Relaxed structures: Ca3PdAl3Ge2

In Ca3PdAl3Ge2, every Ca atom was replaced by Sr or Y. Each began in the structure of Ca3PdAl3Ge2, and the atoms and the lattice relaxed within its symmetry.

Ca3PdAl3Ge2 (P-62m), relaxed in r2SCAN+SOC (our DFT code):
{"group": "P-62m", "cell": {"a": 6.968, "c": 4.366}, "sites": [["Al", "3g", 0, 0.7678, 0.5], ["Ca", "3f", 0, 0.4244, 0], ["Ge", "2d", "1/3", "2/3", 0.5], ["Pd", "1a", 0, 0, 0]]}

Sr3PdAl3Ge2 (P-62m), relaxed in r2SCAN+SOC (our DFT code):
{"group": "P-62m", "cell": {"a": 7.224, "c": 4.591}, "sites": [["Al", "3g", 0, 0.7756, 0.5], ["Ge", "2d", "1/3", "2/3", 0.5], ["Pd", "1a", 0, 0, 0], ["Sr", "3f", 0, 0.4236, 0]]}

Y3PdAl3Ge2 (P-62m), relaxed in PBEsol (our DFT code):
{"group": "P-62m", "cell": {"a": 6.901, "c": 4.22}, "sites": [["Al", "3g", 0, 0.7662, 0.5], ["Ge", "2d", "1/3", "2/3", 0.5], ["Pd", "1a", 0, 0, 0], ["Y", "3f", 0, 0.4161, 0]]}

Y3PdAl3Ge2 (P-62m), relaxed in LDA (VASP):
{"group": "P-62m", "cell": {"a": 6.844, "c": 4.186}, "sites": [["Al", "3g", 0, 0.7657, 0.5], ["Ge", "2d", "1/3", "2/3", 0.5], ["Pd", "1a", 0, 0, 0], ["Y", "3f", 0, 0.4162, 0]]}

Y3PdAl3Ge2 (P-62m), relaxed in r2SCAN+SOC (our DFT code):
{"group": "P-62m", "cell": {"a": 6.962, "c": 4.252}, "sites": [["Al", "3g", 0, 0.7682, 0.5], ["Ge", "2d", "1/3", "2/3", 0.5], ["Pd", "1a", 0, 0, 0], ["Y", "3f", 0, 0.415, 0]]}

Sr3PdAl3Ge2 (P-62m), held on the lattice of Ca3PdAl3Ge2, relaxed in r2SCAN (our DFT code):
{"group": "P-62m", "cell": {"a": 6.964, "c": 4.371}, "sites": [["Al", "3g", 0, 0.7721, 0.5], ["Ge", "2d", "1/3", "2/3", 0.5], ["Pd", "1a", 0, 0, 0], ["Sr", "3f", 0, 0.4259, 0]]}

Sr3PdAl3Ge2 (P-62m), held on the lattice of Ca3PdAl3Ge2, relaxed in PBEsol (our DFT code):
{"group": "P-62m", "cell": {"a": 6.924, "c": 4.325}, "sites": [["Al", "3g", 0, 0.7706, 0.5], ["Ge", "2d", "1/3", "2/3", 0.5], ["Pd", "1a", 0, 0, 0], ["Sr", "3f", 0, 0.4256, 0]]}

Sr3PdAl3Ge2 (P-62m), held on the lattice of Ca3PdAl3Ge2, relaxed in LDA (VASP):
{"group": "P-62m", "cell": {"a": 6.854, "c": 4.278}, "sites": [["Al", "3g", 0, 0.77, 0.5], ["Ge", "2d", "1/3", "2/3", 0.5], ["Pd", "1a", 0, 0, 0], ["Sr", "3f", 0, 0.4258, 0]]}

Sr3PdAl3Ge2 (P-62m), held on the lattice of Ca3PdAl3Ge2, relaxed in r2SCAN+SOC (our DFT code):
{"group": "P-62m", "cell": {"a": 6.968, "c": 4.366}, "sites": [["Al", "3g", 0, 0.7721, 0.5], ["Ge", "2d", "1/3", "2/3", 0.5], ["Pd", "1a", 0, 0, 0], ["Sr", "3f", 0, 0.4261, 0]]}
